Triclinic AuInSe2 from first principles

AuInSe2 was modelled from AuInTe2 (P1) by replacing Te by Se.

Method
We optimised the atoms and lattice with plane-wave r2SCAN in our DFT code. We then ran the hybrid HSE06 (our DFT code) on the result. For comparison we relaxed it with PBEsol (our DFT code) and the machine-learned potential PET-OMAD-S.

Computing times, on virtual CPUs of a shared AMD EPYC server
Method | k-points | One run
r2SCAN (our DFT code) | 6×4×4 | 1.8 min on 1 CPU
PBEsol (our DFT code) | 6×4×4 | 67 s on 1 CPU
r2SCAN-L (VASP) | 6×4×4 | not given
HSE06 (our DFT code) | 3×2×2 | 50 s on 1 CPU
DD-r2SCANH (our DFT code) | 3×2×2 | 79 s on 1 CPU
PET-OMAD-S | n/a | under 1 s on 1 CPU
One run is the wall time to compute the 8-atom cell from scratch, at fixed geometry with those k-points, plus any analysis of its bands, orbitals and charges, which differs between methods. One run of DD-r2SCANH (our DFT code) leaves out the run for its permittivity.

Structure
The crystal is triclinic (P1). Its primitive cell in extended XYZ format, in Å:
8
Lattice="-4.3791 -0.0951 -0.117 0.0022 6.9992 0.2936 -0.0894 1.3636 -7.1119" pbc="T T T"
In -2.944 4.886 -2.469
In -0.108 1.974 -3.352
Se -0.758 3.691 -1.386
Se -1.415 7.691 -4.925
Se -2.847 0.38 -1.966
Se -2.989 3.655 -4.817
Au -4.366 8.248 -6.89
Au -0.129 5.641 -4.828

Properties
Band gap (eV): r2SCAN gives 1.65, HSE06 gives 2.15, PBEsol gives 1.19
Formation energy (eV/atom): r2SCAN gives −0.421, PBEsol gives −0.269, PET-OMAD-S gives −0.257
Volume per atom (Å³): r2SCAN gives 27.46, PBEsol gives 25.67, PET-OMAD-S gives 25.62
Mean static permittivity: r2SCAN gives 12.0, PBEsol gives 15.4
Bulk modulus (GPa): PBEsol gives 24, PET-OMAD-S gives 27
Harmonic-mean electron mass (m_e): r2SCAN gives 0.467, PBEsol gives 0.466
Harmonic-mean hole mass (m_e): r2SCAN gives 1.11, PBEsol gives 0.93

In r2SCAN the gap is indirect; the valence edge is mainly Se p and Au d; the conduction edge is mainly Se p and In s.

Stability
At 0 K, r2SCAN finds no imaginary vibration at the zone centre.